Relaxed structures: AgBC4N4

In AgBC4N4, every N atom was replaced by P or As. Each began in the structure of AgBC4N4, and the atoms and the lattice relaxed within its symmetry.

AgBC4N4 (P-43m), relaxed in r2SCAN+D4 (VASP):
{"group": "P-43m", "cell": {"a": 5.715}, "sites": [["Ag", "1a", 0, 0, 0], ["B", "1b", 0.5, 0.5, 0.5], ["C", "4e", 0.3404, 0.3404, 0.3404], ["N", "4e", 0.2237, 0.2237, 0.2237]]}

AgBC4P4 (P-43m), unstable to distortion according to a learned potential, relaxed in r2SCAN+D4 (VASP):
{"group": "P-43m", "cell": {"a": 6.454}, "sites": [["Ag", "1a", 0, 0, 0], ["B", "1b", 0.5, 0.5, 0.5], ["C", "4e", 0.3588, 0.3588, 0.3588], ["P", "4e", 0.221, 0.221, 0.221]]}

AgBC4As4 (P-43m), unstable to distortion according to a learned potential, relaxed in PBEsol (VASP):
{"group": "P-43m", "cell": {"a": 6.693}, "sites": [["Ag", "1a", 0, 0, 0], ["As", "4e", 0.2203, 0.2203, 0.2203], ["B", "1b", 0.5, 0.5, 0.5], ["C", "4e", 0.3638, 0.3638, 0.3638]]}

AgBC4As4 (P-43m), unstable to distortion according to a learned potential, relaxed in r2SCAN (VASP):
{"group": "P-43m", "cell": {"a": 6.743}, "sites": [["Ag", "1a", 0, 0, 0], ["As", "4e", 0.2227, 0.2227, 0.2227], ["B", "1b", 0.5, 0.5, 0.5], ["C", "4e", 0.3645, 0.3645, 0.3645]]}

AgBC4As4 (P-43m), unstable to distortion according to a learned potential, relaxed in r2SCAN+D4 (VASP):
{"group": "P-43m", "cell": {"a": 6.712}, "sites": [["Ag", "1a", 0, 0, 0], ["As", "4e", 0.2219, 0.2219, 0.2219], ["B", "1b", 0.5, 0.5, 0.5], ["C", "4e", 0.3641, 0.3641, 0.3641]]}

AgBC4As4 (P-43m), unstable to distortion according to a learned potential, relaxed in LDA (SIESTA):
{"group": "P-43m", "cell": {"a": 6.657}, "sites": [["Ag", "1a", 0, 0, 0], ["As", "4e", 0.2187, 0.2187, 0.2187], ["B", "1b", 0.5, 0.5, 0.5], ["C", "4e", 0.3628, 0.3628, 0.3628]]}
